Crystal record: HfZrGeSiS2 (P-4m2)

This crystal was modelled from Zr2GeSiS2 (P-4m2; itself made from ZrGeSe by substitution) by making a 2 + 2 superlattice of Zr and Hf (001) planes.

Method
PBEsol: plane-wave DFT (VASP), gave the structure
PET-OMat-S: machine-learned potential, relaxed for itself

Computing times, on virtual CPUs of a shared server
Method | k-points | One run
PBEsol (VASP) | 7×7×2 | 3.5 min on 2 CPUs
PET-OMat-S | n/a | under 1 s on 1 CPU
One run is the wall time to compute the 12-atom cell from scratch, at fixed geometry with those k-points, plus any analysis of its bands, orbitals and charges, which differs between methods.

The formation energy's elemental references include the S8 molecule.

Structure
Tetragonal, P-4m2 (No. 115), with a = 3.550 Å, c = 15.894 Å
Si 1b (1/2, 1/2, 0), 1c (1/2, 1/2, 1/2)
S 2g (1/2, 0, 0.3112), 2g (0, 1/2, 0.1922)
Ge 1a (0, 0, 0), 1d (0, 0, 1/2)
Hf 2g (0, 1/2, 0.3642)
Zr 2g (1/2, 0, 0.1377)

Properties
Method | Formation energy (eV/atom) | Volume per atom (Å³) | Bulk modulus (GPa)
PBEsol | −1.259 | 16.69 | n/a
PET-OMat-S | −1.143 | 17.29 | 124

It has no band gap in PBEsol.

Stability
At 0 K, PET-OMat-S finds no imaginary vibration in a supercell of 48 atoms.